Relaxed structures: LaCr2P2

In LaCr2P2, one Cr atom in 10 was replaced by V or Co. All runs used one cell of 25 atoms, in which the atoms and the lattice relaxed.

LaCr2P2 (I4/mmm), spin-polarized, relaxed in HSE06 (doubtful):
{"group": "I4/mmm", "cell": {"a": 3.926, "c": 11.706}, "sites": [["Cr", "4d", 0, 0.5, 0.25], ["La", "2a", 0, 0, 0], ["P", "4e", 0, 0, 0.363]]}

LaCr2P2 (I4/mmm), spin-polarized, relaxed in HSE03 (doubtful):
{"group": "I4/mmm", "cell": {"a": 3.928, "c": 11.708}, "sites": [["Cr", "4d", 0, 0.5, 0.25], ["La", "2a", 0, 0, 0], ["P", "4e", 0, 0, 0.363]]}

V substituting for Cr in LaCr2P2 (I4/mmm), 1 in 10, spin-polarized, relaxed in PBEsol:
{"group": "I-4", "cell": {"a": 8.369, "c": 11.729}, "sites": [["Cr", "2b", 0, 0, 0.5], ["Cr", "8g", 0.0995, 0.7018, 0.9999], ["Cr", "8g", 0.101, 0.7006, 0.4997], ["La", "2d", 0, 0.5, 0.75], ["La", "8g", 0.0992, 0.2003, 0.2508], ["P", "4f", 0, 0.5, 0.1113], ["P", "8g", 0.0997, 0.2006, 0.6118], ["P", "8g", 0.1018, 0.2034, 0.8844], ["V", "2a", 0, 0, 0]]}

Co substituting for Cr in LaCr2P2 (I4/mmm), 1 in 10, spin-polarized, relaxed in PBEsol:
{"group": "I-4", "cell": {"a": 8.433, "c": 11.443}, "sites": [["Co", "2a", 0, 0, 0], ["Cr", "2b", 0, 0, 0.5], ["Cr", "8g", 0.0984, 0.7025, 0.5005], ["Cr", "8g", 0.1004, 0.6969, 0.9989], ["La", "2d", 0, 0.5, 0.75], ["La", "8g", 0.1001, 0.1998, 0.2474], ["P", "4f", 0, 0.5, 0.1121], ["P", "8g", 0.0999, 0.1971, 0.8934], ["P", "8g", 0.1, 0.1987, 0.6145]]}
